Relaxed structures: In

In pure In, every In atom was replaced by Ni or Au. Each began in the structure of In, and the atoms and the lattice relaxed within its symmetry.

In (P63/mmc), relaxed in BLYP (VASP):
{"group": "P6_3/mmc", "cell": {"a": 3.612, "c": 5.577}, "sites": [["In", "2c", "1/3", "2/3", 0.25]]}

Ni (P63/mmc), spin-polarized, relaxed in BLYP (VASP):
{"group": "P6_3/mmc", "cell": {"a": 2.527, "c": 4.158}, "sites": [["Ni", "2c", "1/3", "2/3", 0.25]]}

Ni (P63/mmc), spin-polarized, relaxed in HISS (our DFT code):
{"group": "P6_3/mmc", "cell": {"a": 2.594, "c": 4.166}, "sites": [["Ni", "2c", "1/3", "2/3", 0.25]]}

Ni (P63/mmc), spin-polarized, relaxed in vdW-DF-C09 (SIESTA):
{"group": "P6_3/mmc", "cell": {"a": 2.456, "c": 4.03}, "sites": [["Ni", "2c", "1/3", "2/3", 0.25]]}

Au (P63/mmc), relaxed in BLYP (VASP):
{"group": "P6_3/mmc", "cell": {"a": 2.98, "c": 5.091}, "sites": [["Au", "2c", "1/3", "2/3", 0.25]]}

Au (P63/mmc), relaxed in vdW-DF-C09 (SIESTA):
{"group": "P6_3/mmc", "cell": {"a": 2.887, "c": 4.826}, "sites": [["Au", "2c", "1/3", "2/3", 0.25]]}
